Relaxed structures: Y2Ni2Sn

Films of Y2Ni2Sn with (010) faces were cut to different thicknesses. Each has the bulk's composition, and bare surfaces. The in-plane lattice was held at the bulk's, and all atoms relaxed.

Y2Ni2Sn (Immm), relaxed in r2SCAN+rVV10:
{"group": "Immm", "cell": {"a": 4.252, "b": 5.571, "c": 8.276}, "sites": [["Ni", "4g", 0, 0.2875, 0], ["Sn", "2b", 0, 0.5, 0.5], ["Y", "4i", 0, 0, 0.297]]}

The (010) surface of Y2Ni2Sn (Immm), 5.6 Å film, relaxed in r2SCAN:
10
Lattice="4.2602 0 0 0 8.3178 0 0 0 18.145" pbc="T T F"
Ni 0 0 6.643
Y 2.13 1.772 7.602
Y 2.13 6.546 7.602
Sn 0 4.159 7.776
Ni 0 0 8.841
Ni 2.13 4.159 9.304
Sn 2.13 0 10.369
Y 0 2.387 10.543
Y 0 5.931 10.543
Ni 2.13 4.159 11.502

The (010) surface of Y2Ni2Sn (Immm), 5.6 Å film, relaxed in PBEsol:
10
Lattice="4.2181 0 0 0 8.2185 0 0 0 18.145" pbc="T T F"
Ni 0 0 6.664
Y 2.109 1.739 7.626
Y 2.109 6.479 7.626
Sn 0 4.109 7.749
Ni 0 0 8.869
Ni 2.109 4.109 9.276
Sn 2.109 0 10.396
Y 0 2.37 10.519
Y 0 5.848 10.519
Ni 2.109 4.109 11.481

The (010) surface of Y2Ni2Sn (Immm), 5.6 Å film, relaxed in r2SCAN+rVV10:
10
Lattice="4.2522 0 0 0 8.276 0 0 0 18.145" pbc="T T F"
Ni 0 0 6.646
Y 2.126 1.765 7.603
Y 2.126 6.511 7.603
Sn 0 4.138 7.78
Ni 0 0 8.84
Ni 2.126 4.138 9.305
Sn 2.126 0 10.365
Y 0 2.373 10.542
Y 0 5.903 10.542
Ni 2.126 4.138 11.499

The (010) surface of Y2Ni2Sn (Immm), 8.3 Å film, relaxed in r2SCAN:
15
Lattice="4.2602 0 0 0 8.3178 0 0 0 20.9265" pbc="T T F"
Ni 0 0 6.818
Y 2.13 1.783 7.617
Y 2.13 6.535 7.617
Sn 0 4.159 7.653
Ni 0 0 9.021
Ni 2.13 4.159 9.259
Sn 2.13 0 10.463
Y 0 2.509 10.463
Y 0 5.809 10.463
Ni 2.13 4.159 11.668
Ni 0 0 11.905
Y 2.13 1.783 13.309
Sn 0 4.159 13.273
Y 2.13 6.535 13.309
Ni 0 0 14.108

The (010) surface of Y2Ni2Sn (Immm), 8.3 Å film, relaxed in PBEsol:
15
Lattice="4.2181 0 0 0 8.2185 0 0 0 20.9265" pbc="T T F"
Ni 0 0 6.816
Y 2.109 1.746 7.65
Sn 0 4.109 7.662
Y 2.109 6.472 7.65
Ni 0 0 9.025
Ni 2.109 4.109 9.258
Sn 2.109 0 10.463
Y 0 2.477 10.463
Y 0 5.741 10.463
Ni 2.109 4.109 11.669
Ni 0 0 11.901
Y 2.109 1.746 13.276
Sn 0 4.109 13.264
Y 2.109 6.472 13.276
Ni 0 0 14.11

The (010) surface of Y2Ni2Sn (Immm), 8.3 Å film, relaxed in r2SCAN+rVV10:
15
Lattice="4.2522 0 0 0 8.276 0 0 0 20.9265" pbc="T T F"
Ni 0 0 6.827
Y 2.126 1.775 7.622
Y 2.126 6.501 7.622
Sn 0 4.138 7.66
Ni 0 0 9.028
Ni 2.126 4.138 9.263
Sn 2.126 0 10.463
Y 0 2.495 10.463
Y 0 5.781 10.463
Ni 2.126 4.138 11.663
Ni 0 0 11.899
Y 2.126 1.775 13.304
Sn 0 4.138 13.267
Y 2.126 6.501 13.304
Ni 0 0 14.099

The (010) surface of Y2Ni2Sn (Immm), 11.1 Å film, relaxed in r2SCAN:
20
Lattice="4.2602 0 0 0 8.3178 0 0 0 23.7079" pbc="T T F"
Ni 0 0 6.745
Y 2.13 1.79 7.596
Y 2.13 6.528 7.596
Sn 0 4.159 7.696
Ni 0 0 8.94
Ni 2.13 4.159 9.361
Sn 2.13 0 10.402
Y 0 2.494 10.456
Y 0 5.824 10.456
Ni 2.13 4.159 11.762
Ni 0 0 11.946
Y 2.13 1.665 13.251
Sn 0 4.159 13.306
Y 2.13 6.653 13.251
Ni 0 0 14.347
Ni 2.13 4.159 14.767
Sn 2.13 0 16.012
Y 0 2.369 16.112
Y 0 5.949 16.112
Ni 2.13 4.159 16.963

The (010) surface of Y2Ni2Sn (Immm), 11.1 Å film, relaxed in PBEsol:
20
Lattice="4.2181 0 0 0 8.2185 0 0 0 23.7079" pbc="T T F"
Ni 0 0 6.761
Y 2.109 1.751 7.642
Y 2.109 6.468 7.642
Sn 0 4.109 7.711
Ni 0 0 8.963
Ni 2.109 4.109 9.347
Sn 2.109 0 10.425
Y 0 2.46 10.468
Y 0 5.759 10.468
Ni 2.109 4.109 11.743
Ni 0 0 11.965
Y 2.109 1.649 13.24
Y 2.109 6.569 13.24
Sn 0 4.109 13.283
Ni 0 0 14.361
Ni 2.109 4.109 14.745
Sn 2.109 0 15.997
Y 0 2.358 16.066
Y 0 5.86 16.066
Ni 2.109 4.109 16.947

The (010) surface of Y2Ni2Sn (Immm), 11.1 Å film, relaxed in r2SCAN+rVV10:
20
Lattice="4.2522 0 0 0 8.276 0 0 0 23.7079" pbc="T T F"
Ni 0 0 6.76
Y 2.126 1.782 7.608
Y 2.126 6.494 7.608
Sn 0 4.138 7.71
Ni 0 0 8.953
Ni 2.126 4.138 9.37
Sn 2.126 0 10.407
Y 0 2.48 10.463
Y 0 5.796 10.463
Ni 2.126 4.138 11.764
Ni 0 0 11.944
Y 2.126 1.658 13.245
Y 2.126 6.618 13.245
Sn 0 4.138 13.301
Ni 0 0 14.338
Ni 2.126 4.138 14.755
Sn 2.126 0 15.998
Y 0 2.356 16.099
Y 0 5.92 16.099
Ni 2.126 4.138 16.948
